Triclinic Na2BeGeSe3S from first principles

This crystal was built from Na2BeGeSe4 (I-4) by replacing 25% of the Se by S in an ordered pattern. Relaxed with PBEsol (GPAW) in place of PBEsol (our DFT code), this cell has proportions that differ by 3%, so its geometry is uncertain.

We optimised the atoms and lattice with plane-wave r2SCAN in our DFT code. We then ran the hybrid HSE06 (our DFT code) on the result. For comparison we relaxed it with PBEsol (our DFT code).

Computing times, on virtual CPUs of a shared AMD EPYC server
Method | k-points | One run
r2SCAN (our DFT code) | 6×6×6 | 3.8 min on 1 CPU
PBEsol (our DFT code) | 6×6×6 | 2.2 min on 1 CPU
HSE06 (our DFT code) | 3×3×3 | 95 s on 1 CPU
One run is the wall time to compute the 8-atom cell from scratch, at fixed geometry with those k-points, plus any analysis of its bands, orbitals and charges, which differs between methods.

The formation energy's elemental references include the S8 molecule.

The crystal is triclinic (P1). Its primitive cell in extended XYZ format, in Å:
8
Lattice="-3.2494 3.2735 4.4887 3.2432 -3.1407 4.3867 3.273 3.1645 -4.3912" pbc="T T T"
Be 3.214 3.285 -0.001
Na -3.18 3.222 4.409
Na 3.341 0.085 2.357
Ge -0.017 3.218 2.283
S -1.117 1.648 3.438
Se 1.633 2.079 1.03
Se 4.378 1.618 -0.979
Se 1.569 1.241 5.451

At 0 K, r2SCAN finds no imaginary vibration at the zone centre, though the machine-learned potential PET-MAD-S 1.6 finds a vibration that is very soft or unstable.

Band gap (eV): r2SCAN gives 2.59, HSE06 gives 3.18, PBEsol gives 2.11
Formation energy (eV/atom): r2SCAN gives −0.934, PBEsol gives −0.783
Volume per atom (Å³): r2SCAN gives 23.27, PBEsol gives 22.84
Mean static permittivity: r2SCAN gives 9.3, PBEsol gives 10.5
Harmonic-mean electron mass (m_e): r2SCAN gives 1.760

In r2SCAN the valence edge is mainly Se p; the conduction edge is mainly Se p and Ge s.